Relaxed structures: MnCo2Ge

A uniaxial stress strained MnCo2Ge along [111]. Positive strain is tensile. The atoms and the rest of the lattice relaxed, so that the only stress is the imposed one.

MnCo2Ge (Fm-3m), spin-polarized, relaxed in OFR2 (VASP):
{"group": "Fm-3m", "cell": {"a": 5.656}, "sites": [["Co", "8c", 0.25, 0.25, 0.25], ["Ge", "4b", 0, 0, 0.5], ["Mn", "4a", 0, 0, 0]]}

MnCo2Ge (Fm-3m), -0.8% uniaxial strain along [111], spin-polarized, relaxed in r2SCAN (our DFT code):
{"group": "R-3m", "cell": {"a": 4.027, "c": 9.768}, "sites": [["Co", "6c", 0, 0, 0.2502], ["Ge", "3b", 0, 0, 0.5], ["Mn", "3a", 0, 0, 0]]}

MnCo2Ge (Fm-3m), -0.8% uniaxial strain along [111], spin-polarized, relaxed in PBEsol (our DFT code):
{"group": "R-3m", "cell": {"a": 4.005, "c": 9.713}, "sites": [["Co", "6c", 0, 0, 0.2501], ["Ge", "3b", 0, 0, 0.5], ["Mn", "3a", 0, 0, 0]]}

MnCo2Ge (Fm-3m), -0.8% uniaxial strain along [111], spin-polarized, relaxed in OFR2 (VASP):
{"group": "R-3m", "cell": {"a": 4.007, "c": 9.719}, "sites": [["Co", "6c", 0, 0, 0.2501], ["Ge", "3b", 0, 0, 0.5], ["Mn", "3a", 0, 0, 0]]}

MnCo2Ge (Fm-3m), -0.8% uniaxial strain along [111], spin-polarized, relaxed in HSE06 (our DFT code):
{"group": "R-3m", "cell": {"a": 4.058, "c": 9.849}, "sites": [["Co", "6c", 0, 0, 0.2504], ["Ge", "3b", 0, 0, 0.5], ["Mn", "3a", 0, 0, 0]]}

MnCo2Ge (Fm-3m), +0.8% uniaxial strain along [111], spin-polarized, relaxed in r2SCAN (our DFT code):
{"group": "R-3m", "cell": {"a": 4.013, "c": 9.926}, "sites": [["Co", "6c", 0, 0, 0.2498], ["Ge", "3b", 0, 0, 0.5], ["Mn", "3a", 0, 0, 0]]}

MnCo2Ge (Fm-3m), +0.8% uniaxial strain along [111], spin-polarized, relaxed in PBEsol (our DFT code):
{"group": "R-3m", "cell": {"a": 3.99, "c": 9.87}, "sites": [["Co", "6c", 0, 0, 0.2498], ["Ge", "3b", 0, 0, 0.5], ["Mn", "3a", 0, 0, 0]]}

MnCo2Ge (Fm-3m), +0.8% uniaxial strain along [111], spin-polarized, relaxed in OFR2 (VASP):
{"group": "R-3m", "cell": {"a": 3.992, "c": 9.876}, "sites": [["Co", "6c", 0, 0, 0.2499], ["Ge", "3b", 0, 0, 0.5], ["Mn", "3a", 0, 0, 0]]}

MnCo2Ge (Fm-3m), +0.8% uniaxial strain along [111], spin-polarized, relaxed in HSE06 (our DFT code):
{"group": "R-3m", "cell": {"a": 4.049, "c": 10.008}, "sites": [["Co", "6c", 0, 0, 0.2495], ["Ge", "3b", 0, 0, 0.5], ["Mn", "3a", 0, 0, 0]]}

MnCo2Ge (Fm-3m), +1.6% uniaxial strain along [111], spin-polarized, relaxed in r2SCAN (our DFT code):
{"group": "R-3m", "cell": {"a": 4.006, "c": 10.005}, "sites": [["Co", "6c", 0, 0, 0.2496], ["Ge", "3b", 0, 0, 0.5], ["Mn", "3a", 0, 0, 0]]}

MnCo2Ge (Fm-3m), +1.6% uniaxial strain along [111], spin-polarized, relaxed in PBEsol (our DFT code):
{"group": "R-3m", "cell": {"a": 3.982, "c": 9.948}, "sites": [["Co", "6c", 0, 0, 0.2497], ["Ge", "3b", 0, 0, 0.5], ["Mn", "3a", 0, 0, 0]]}

MnCo2Ge (Fm-3m), +1.6% uniaxial strain along [111], spin-polarized, relaxed in OFR2 (VASP):
{"group": "R-3m", "cell": {"a": 3.985, "c": 9.954}, "sites": [["Co", "6c", 0, 0, 0.2497], ["Ge", "3b", 0, 0, 0.5], ["Mn", "3a", 0, 0, 0]]}

MnCo2Ge (Fm-3m), +1.6% uniaxial strain along [111], spin-polarized, relaxed in HSE06 (our DFT code):
{"group": "R-3m", "cell": {"a": 4.046, "c": 10.087}, "sites": [["Co", "6c", 0, 0, 0.2488], ["Ge", "3b", 0, 0, 0.5], ["Mn", "3a", 0, 0, 0]]}

MnCo2Ge (Fm-3m), +1.6% uniaxial strain along [111], other dimensions held, spin-polarized, relaxed in r2SCAN (our DFT code):
{"group": "R-3m", "cell": {"a": 4.02, "c": 10.005}, "sites": [["Co", "6c", 0, 0, 0.2497], ["Ge", "3b", 0, 0, 0.5], ["Mn", "3a", 0, 0, 0]]}

MnCo2Ge (Fm-3m), +1.6% uniaxial strain along [111], other dimensions held, spin-polarized, relaxed in PBEsol (our DFT code):
{"group": "R-3m", "cell": {"a": 3.997, "c": 9.948}, "sites": [["Co", "6c", 0, 0, 0.2497], ["Ge", "3b", 0, 0, 0.5], ["Mn", "3a", 0, 0, 0]]}

MnCo2Ge (Fm-3m), +1.6% uniaxial strain along [111], other dimensions held, spin-polarized, relaxed in OFR2 (VASP):
{"group": "R-3m", "cell": {"a": 4.0, "c": 9.954}, "sites": [["Co", "6c", 0, 0, 0.2497], ["Ge", "3b", 0, 0, 0.5], ["Mn", "3a", 0, 0, 0]]}

MnCo2Ge (Fm-3m), +1.6% uniaxial strain along [111], other dimensions held, spin-polarized, relaxed in HSE06 (our DFT code):
{"group": "R-3m", "cell": {"a": 4.053, "c": 10.087}, "sites": [["Co", "6c", 0, 0, 0.2489], ["Ge", "3b", 0, 0, 0.5], ["Mn", "3a", 0, 0, 0]]}
